Cubic Ag4I3Cl from first principles

This crystal was modelled from LiCl (Fm-3m) by replacing 75% of the Cl by I in an ordered pattern, then replacing Li by Ag.

Method
We optimised the atoms and lattice with plane-wave PBE in GPAW, keeping the symmetry. We then ran the hybrid HSE06 (VASP) on the result. For comparison we relaxed it with the machine-learned potential PET-MAD-S 1.6+D3(BJ).

Computing times, on virtual CPUs of a shared server
Method | k-points | One run
PBE (GPAW) | 4×4×4 | 38 s on 2 CPUs
LAK (VASP) | 4×4×4 | not given
HSE06 (VASP) | 2×2×2 | not given
PET-MAD-S 1.6+D3(BJ) | n/a | under 1 s on 1 CPU
One run is the wall time to compute the 8-atom cell from scratch, at fixed geometry with those k-points, plus any analysis of its bands, orbitals and charges, which differs between methods.

A machine-learned potential finds that this structure, once disturbed, distorts and gains at least 69 meV per atom. Spin-orbit coupling is left out of the properties listed below, though the crystal holds I. The formation energy's elemental references include the I2 molecule.

Structure
The crystal is cubic (Pm-3m). Its primitive cell in JSON:
{"lattice_angstrom": [[6.0509, 0.0, 0.0], [0.0, -6.0509, 0.0], [0.0, 0.0, -6.0509]], "species": ["Ag", "Ag", "Ag", "Ag", "I", "I", "I", "Cl"], "fractional": [[0.0, 0.0, 0.0], [0.0, 0.5, 0.5], [0.5, 0.0, 0.5], [0.5, 0.5, 0.0], [0.5, 0.5, 0.5], [0.5, 0.0, 0.0], [0.0, 0.5, 0.0], [0.0, 0.0, 0.5]]}

Stability
At 0 K, PBE finds it unstable, with imaginary vibration at the zone centre (down to 43i cm⁻¹).

Properties
Property | Method and value
Band gap (eV) | PBE gives 0.36, HSE06 gives 1.53
Formation energy (eV/atom) | PBE gives −0.307, PET-MAD-S 1.6+D3(BJ) gives −0.458
Volume per atom (Å³) | PBE gives 27.69, PET-MAD-S 1.6+D3(BJ) gives 26.70
Bulk modulus (GPa) | PBE gives 36, PET-MAD-S 1.6+D3(BJ) gives 41

In PBE the gap is indirect; the valence edge is mainly Ag d and I p; the conduction edge is mainly Ag s. LDA in the program VASP disagrees on the volume per atom, giving 24.29 Å³.